Relaxed structures: CoFe

Films of CoFe with (11-20) faces were cut to different thicknesses. Each has the bulk's composition, and bare surfaces. The in-plane lattice was held at the bulk's, and all atoms relaxed.

The (11-20) surface of CoFe (P-6m2), 4.9 Å film, relaxed in PBE (VASP) (doubtful):
8
Lattice="3.9157 0 0 0 4.2513 0 0 0 16.695" pbc="T T F"
Co 0 2.899 6.578
Fe 1.958 4.177 6.667
Co 0 0.776 7.729
Fe 1.958 2.068 7.712
Co 0 2.901 8.966
Fe 1.958 4.194 8.983
Fe 1.958 2.052 10.028
Co 0 0.773 10.117

The (11-20) surface of CoFe (P-6m2), 6.2 Å film, relaxed in PBE (VASP) (doubtful):
10
Lattice="3.9157 0 0 0 4.2513 0 0 0 17.9266" pbc="T T F"
Co 0 2.094 6.6
Fe 1.958 0.757 6.651
Fe 1.958 2.882 7.726
Co 0 4.204 7.714
Fe 1.958 0.696 8.963
Co 0 2.105 8.963
Fe 1.958 2.882 10.2
Co 0 4.204 10.212
Fe 1.958 0.757 11.276
Co 0 2.094 11.327

The (11-20) surface of CoFe (P-6m2), 7.4 Å film, relaxed in PBE (VASP) (doubtful):
12
Lattice="3.9157 0 0 0 4.2513 0 0 0 19.1583" pbc="T T F"
Co 0 2.867 6.597
Fe 1.958 4.214 6.657
Co 0 0.759 7.729
Fe 1.958 2.073 7.719
Co 0 2.847 8.95
Fe 1.958 4.245 8.968
Co 0 0.721 10.209
Fe 1.958 2.119 10.191
Co 0 2.885 11.429
Fe 1.958 4.199 11.439
Fe 1.958 2.088 12.501
Co 0 0.742 12.561

The (11-20) surface of CoFe (P-6m2), 8.6 Å film, relaxed in PBE (VASP) (doubtful):
14
Lattice="3.9157 0 0 0 4.2513 0 0 0 20.39" pbc="T T F"
Co 0 2.086 6.594
Fe 1.958 0.753 6.653
Fe 1.958 2.882 7.727
Co 0 4.199 7.725
Fe 1.958 0.716 8.957
Co 0 2.113 8.965
Co 0 0.002 10.195
Fe 1.958 2.841 10.195
Fe 1.958 0.716 11.433
Co 0 2.113 11.425
Fe 1.958 2.882 12.663
Co 0 4.199 12.665
Fe 1.958 0.753 13.737
Co 0 2.086 13.796
